Relaxed structures: Cd2SeS

The S and Se atoms of Cd2SeS were arranged in different patterns on the sites that they share. All patterns used one cell of 16 atoms with 8 of these sites, and the atoms and the lattice relaxed.

Cd2SeS (Ima2), relaxed in PBE (VASP):
{"group": "Ima2", "cell": {"a": 8.577, "b": 8.582, "c": 12.132}, "sites": [["Cd", "4b", 0.25, 0.0057, 0.2466], ["Cd", "4b", 0.25, 0.0064, 0.7536], ["Cd", "8c", 0.0059, 0.2431, 0], ["S", "4a", 0, 0, 0.1256], ["S", "4b", 0.25, 0.2484, 0.3751], ["Se", "4a", 0, 0, 0.6242], ["Se", "4b", 0.25, 0.7486, 0.875]]}

Cd2SeS (F-43m), relaxed in PBE (VASP):
{"group": "F-43m", "cell": {"a": 12.133}, "sites": [["Cd", "4c", 0.25, 0.25, 0.25], ["Cd", "4d", 0.25, 0.25, 0.75], ["Cd", "24f", 0, 0, 0.2569], ["S", "16e", 0.1256, 0.1256, 0.3744], ["Se", "16e", 0.1241, 0.1241, 0.8759]]}
